Monoclinic SnPbHgO2Cl2 from first principles

This crystal was modelled from Pb2HgO2Cl2 (C2/m) by replacing 50% of the Pb by Sn in an ordered pattern.

The geometry is from r2SCAN (VASP, 520 eV cutoff) under symmetry constraints. Single-point runs followed with the hybrid HSE06 (VASP). Values from PBEsol (VASP) and the machine-learned potential MACE-MPA-0 follow a separate relaxation.

Computing times, on virtual CPUs of a shared Intel Xeon server
Method | k-points | One run
r2SCAN (VASP) | 8×8×4 | 4.1 min on 4 CPUs
PBEsol (VASP) | 8×8×4 | 3.9 min on 1 CPU
revTPSS (VASP) | 8×8×4 | 11 min on 1 CPU
MS1 (VASP) | 8×8×4 | 3.2 min on 4 CPUs
DD-r2SCANH (VASP) | 4×4×2 | 4.3 min on 16 CPUs
HSE06 (VASP) | 4×4×2 | 4.6 min on 16 CPUs
MACE-MPA-0 | n/a | under 1 s on 1 CPU
One run is the wall time to compute the 7-atom cell from scratch, at fixed geometry with those k-points, plus any analysis of its bands, orbitals and charges, which differs between methods. One run of DD-r2SCANH (VASP) leaves out the run for its permittivity.

Spin-orbit coupling is left out of the properties listed below, though the crystal holds Hg and Pb.

Monoclinic, Cm (No. 8), with a = 11.966 Å, b = 3.860 Å, c = 8.104 Å, β = 124.8°
O 2a (0.1933, 0, 0.057), 2a (0.8050, 0, 0.937)
Cl 2a (0.4342, 0, 0.664), 2a (0.5507, 0, 0.311)
Hg 2a (0.9971, 0, 0.989)
Sn 2a (0.1846, 0, 0.784)
Pb 2a (0.8351, 0, 0.257)

Sn has 3 O at 2.15 to 2.30 Å; Hg has 4 Cl at 2.99 to 3.00 and 2 O at 2.08 to 2.09 Å; Pb has 2 Cl at 3.05 and 3 O at 2.41 to 2.47 Å.

Property | r2SCAN | HSE06 | PBEsol | MACE-MPA-0
Band gap (eV) | 2.17 | 2.85 | 1.74 | n/a
Formation energy (eV/atom) | −1.111 | n/a | −1.021 | −1.103
Volume per atom (Å³) | 21.96 | n/a | 21.20 | 22.77
Mean static permittivity | n/a | n/a | 26.9 | n/a
Bulk modulus (GPa) | 28 | n/a | 30 | 23
Harmonic-mean electron mass (m_e) | 0.555 | n/a | 0.501 | n/a
Harmonic-mean hole mass (m_e) | 1.21 | n/a | 1.15 | n/a

In r2SCAN the gap is indirect; the valence edge is mainly O p, Cl p and Sn s.

At 0 K, PBEsol finds no imaginary vibration at the zone centre.